Tetragonal MoCo3Al2 from first principles

The starting structure is a calculated one from the Alexandria database (agm005790522).

Our DFT code relaxed the cell in r2SCAN, with our DFT code's soft PAW datasets, plane waves to 500 eV, Gaussian smearing of 0.1 eV. That geometry also served for the hybrid HSE06 (our DFT code). A copy was also relaxed with PBEsol (our DFT code) and the machine-learned potential PET-OMat-S.

Computing times, on virtual CPUs of a shared AMD EPYC server
Method | k-points | One run
r2SCAN (our DFT code) | 13×13×4 | 32 s on 1 CPU
r2SCAN (VASP) | 13×13×4 | not given
PBEsol (our DFT code) | 13×13×4 | 21 s on 1 CPU
v2-sregTM (VASP) | 13×13×4 | not given
r2SCAN (our DFT code, second run) | 13×13×4 | 19 s on 1 CPU
HSE06 (our DFT code) | 12×12×4 | 45 s on 4 CPUs
PET-OMat-S | n/a | under 1 s on 1 CPU
One run is the wall time to compute the 6-atom cell from scratch, at fixed geometry with those k-points, plus any analysis of its bands, orbitals and charges, which differs between methods.

The properties listed below are for a state with no moment on Co. HSE06 tends to make a metal's bands too wide and its moments too large, so a GGA is often nearer to measurement. The density of states is a broadened average over interpolated bands, and can be 20% or more from the value at the Fermi level itself.

Property | r2SCAN | HSE06 | PBEsol | PET-OMat-S
Formation energy (eV/atom) | −0.299 | n/a | −0.409 | −0.388
Volume per atom (Å³) | 11.70 | n/a | 11.64 | 12.02
Bulk modulus (GPa) | n/a | n/a | 223 | 198
Density of states at E_F (states/eV per atom) | 0.41 | 0.18 | 0.49 | n/a
Shear modulus (GPa) | n/a | n/a | 136 | 116
Debye temperature from elasticity (K) | n/a | n/a | 611 | 568
Highest phonon at Γ (cm⁻¹) | n/a | n/a | 388 | 374

It has no band gap in r2SCAN, and the states at the Fermi level are mainly Co d and Mo d. It has none in HSE06 either. The force field EAM disagrees on the shear modulus, giving 35 GPa.

At 0 K, PBEsol finds no imaginary vibration at the zone centre.

The crystal is tetragonal (P4/mmm). Its primitive cell in extended XYZ format, in Å:
6
Lattice="2.7363 0 0 0 2.7363 0 0 0 9.3749" pbc="T T T"
Al 0 0 3.229
Al 0 0 6.146
Co 1.368 1.368 4.687
Co 1.368 1.368 1.758
Co 1.368 1.368 7.617
Mo 0 0 0